Relaxed structures: MnPd5Ga

In MnPd5Ga, one Pd atom in 20 (12-fold site) was replaced by Ni or Ag. All runs used one cell of 28 atoms, in which the atoms and the lattice relaxed.

MnPd5Ga (P4/mmm), spin-polarized, relaxed in PBEsol:
{"group": "P4/mmm", "cell": {"a": 3.918, "c": 6.873}, "sites": [["Ga", "1d", 0.5, 0.5, 0.5], ["Mn", "1a", 0, 0, 0], ["Pd", "1c", 0.5, 0.5, 0], ["Pd", "4i", 0, 0.5, 0.2766]]}

Ni substituting for Pd (12-fold site) in MnPd5Ga (P4/mmm), 1 in 20, spin-polarized, relaxed in PBEsol:
{"group": "I4/mmm", "cell": {"a": 7.846, "c": 13.584}, "sites": [["Ga", "4d", 0, 0.5, 0.25], ["Ga", "4e", 0, 0, 0.2493], ["Mn", "8h", 0.2497, 0.2497, 0], ["Ni", "2a", 0, 0, 0], ["Pd", "2b", 0, 0, 0.5], ["Pd", "4c", 0, 0.5, 0], ["Pd", "16n", 0, 0.247, 0.1347], ["Pd", "16n", 0, 0.2505, 0.3608]]}

Ag substituting for Pd (12-fold site) in MnPd5Ga (P4/mmm), 1 in 20, spin-polarized, relaxed in PBEsol:
{"group": "I4/mmm", "cell": {"a": 7.887, "c": 13.637}, "sites": [["Ag", "2a", 0, 0, 0], ["Ga", "4d", 0, 0.5, 0.25], ["Ga", "4e", 0, 0, 0.2494], ["Mn", "8h", 0.2452, 0.2452, 0.5], ["Pd", "2b", 0, 0, 0.5], ["Pd", "4c", 0, 0.5, 0], ["Pd", "16n", 0, 0.2498, 0.3609], ["Pd", "16n", 0, 0.2506, 0.1381]]}
